Relaxed structures: InAlPAs

Films of InAlPAs with (11-20) faces were cut to different thicknesses. Each has the bulk's composition, and bare surfaces. Indices refer to the conventional cell of the ordered crystal (R3m). The in-plane lattice was held at the bulk's, and all atoms relaxed.

The (11-20) surface of InAlPAs (R3m), 4.1 Å film, relaxed in PBE (GPAW):
8
Lattice="7.1837 0.0017 0 -2.3582 6.725 0 0 0 15.0591" pbc="T T F"
As 0.945 4.266 6.08
P 5.893 1.039 6.478
Al -0.988 3.251 7.228
In 1.415 6.579 7.255
In 2.594 3.216 7.804
Al -2.167 6.613 7.831
P 4.714 4.401 8.581
As 2.124 0.903 8.979

The (11-20) surface of InAlPAs (R3m), 6.2 Å film, relaxed in PBE (GPAW):
12
Lattice="7.1837 0.0017 0 -2.3582 6.725 0 0 0 17.1182" pbc="T T F"
As 1.135 4.084 6.117
P 6.084 0.932 6.446
In 1.426 6.612 6.757
Al -1.009 3.228 6.984
Al 6.945 0.15 8.559
As 2.138 0.898 8.559
In 2.237 3.536 8.559
P 4.748 4.384 8.559
Al -1.009 3.228 10.134
In 1.426 6.612 10.361
P 6.084 0.932 10.672
As 1.135 4.084 11.001

The (11-20) surface of InAlPAs (R3m), 8.2 Å film, relaxed in PBE (GPAW):
16
Lattice="7.1837 0.0017 0 -2.3582 6.725 0 0 0 19.1772" pbc="T T F"
As 1.109 4.098 6.006
P 6.081 0.926 6.526
In 1.448 6.548 6.894
Al -0.931 3.215 7.088
In 2.359 3.462 8.295
Al 7.016 0.086 8.541
P 4.795 4.345 8.591
As 2.196 0.864 8.668
As 1.017 4.227 10.509
P 5.974 0.983 10.586
Al 5.837 3.448 10.637
In 3.538 0.1 10.883
Al -2.11 6.578 12.089
In 2.627 3.186 12.283
P 4.902 4.288 12.651
As 2.288 0.736 13.171
